Relaxed structures: Mg2SnSiO6

One point defect at a time was put into Mg2SnSiO6: Si-on-Mg antisite (site 2 of 2); Mg-on-Sn antisite; O interstitial. The perfect cell has 40 atoms. Its lattice was held, and the atoms relaxed.

A neutral Si-on-Mg antisite (site 2 of 2) in Mg2SnSiO6 (R3), 40-atom cell, relaxed in PBEsol (VASP):
{"group": "R3", "cell": {"a": 10.086, "c": 13.622}, "sites": [["Mg", "3a", 0, 0, 0.3591], ["Mg", "9b", 0.0072, 0.5065, 0.6376], ["Mg", "9b", 0.1682, 0.3414, 0.6956], ["O", "9b", 0.0002, 0.8186, 0.4235], ["O", "9b", 0.0101, 0.648, 0.2504], ["O", "9b", 0.014, 0.314, 0.4217], ["O", "9b", 0.0221, 0.1697, 0.5804], ["O", "9b", 0.0262, 0.8645, 0.084], ["O", "9b", 0.1451, 0.6737, 0.4321], ["O", "9b", 0.1473, 0.0124, 0.2399], ["O", "9b", 0.1641, 0.4655, 0.5733], ["Si", "3a", 0, 0, 0.151], ["Si", "3a", 0, 0, 0.6307], ["Si", "9b", 0.0039, 0.512, 0.1559], ["Sn", "3a", 0, 0, 0.8235], ["Sn", "9b", 0.0022, 0.4965, 0.8508]]}

A neutral Mg-on-Sn antisite in Mg2SnSiO6 (R3), 40-atom cell, spin-polarized, relaxed in PBEsol (VASP):
{"group": "R3", "cell": {"a": 10.086, "c": 13.622}, "sites": [["Mg", "3a", 0, 0, 0.3617], ["Mg", "3a", 0, 0, 0.6524], ["Mg", "3a", 0, 0, 0.8562], ["Mg", "9b", 0.0046, 0.4998, 0.6411], ["Mg", "9b", 0.1667, 0.8325, 0.6951], ["O", "9b", 0.0053, 0.3135, 0.4196], ["O", "9b", 0.008, 0.8154, 0.4213], ["O", "9b", 0.0198, 0.8591, 0.0866], ["O", "9b", 0.0288, 0.6886, 0.5765], ["O", "9b", 0.0289, 0.187, 0.5771], ["O", "9b", 0.144, 0.0064, 0.2424], ["O", "9b", 0.1603, 0.4684, 0.572], ["O", "9b", 0.1757, 0.1511, 0.7525], ["Si", "3a", 0, 0, 0.1538], ["Si", "9b", 0.1688, 0.3388, 0.4878], ["Sn", "9b", 0.1673, 0.3348, 0.1865]]}

A neutral O interstitial in Mg2SnSiO6 (R3), 40-atom cell, relaxed in PBEsol (VASP):
41
Lattice="-5.0432 -2.9117 4.5408 -5.0432 2.9117 -4.5408 0 -5.8234 -4.5408" pbc="T T T"
Si -5.023 -2.898 -7.038
O -4.454 -1.587 -5.869
O -4.288 -4.058 -5.824
O -6.463 -3.032 -5.764
Mg -2.505 -4.437 -4.949
Mg -5.067 0.05 -4.897
Mg -7.575 -4.381 -4.803
Mg -5.149 -2.918 -4.213
O -3.209 -2.057 -3.677
O -3.395 -3.48 -3.494
O -8.55 -5.617 -3.379
O -0.936 -4.609 -3.365
O -6.011 -1.257 -3.381
O -5.652 1.511 -3.399
O -3.522 -5.778 -3.274
O -5.974 -4.61 -3.331
O -8.142 -2.844 -3.35
O -3.292 0.074 -3.185
Si -5.048 -5.821 -2.412
Si -7.523 -1.457 -2.446
Si -2.434 -1.248 -2.367
Sn -5.028 0.043 -2.017
Sn -2.509 -4.456 -1.938
Sn -7.574 -4.36 -1.945
O -1.803 -2.655 -1.349
O -4.291 -7.012 -1.154
O -6.468 -5.877 -1.201
O -4.386 -4.573 -1.188
O -6.758 -2.642 -1.239
O -8.93 -1.511 -1.229
O -3.904 -1.442 -1.22
O -6.878 -0.18 -1.242
O -1.732 -0.225 -1.132
Mg -5.005 -2.885 -0.306
Mg -5.046 -5.813 0.436
Mg -2.51 -1.461 0.421
Mg -7.498 -1.372 0.372
O -5.95 -4.122 1.235
O -3.369 -3.125 1.179
O -5.643 -1.401 1.226
Sn -4.939 -2.879 2.558
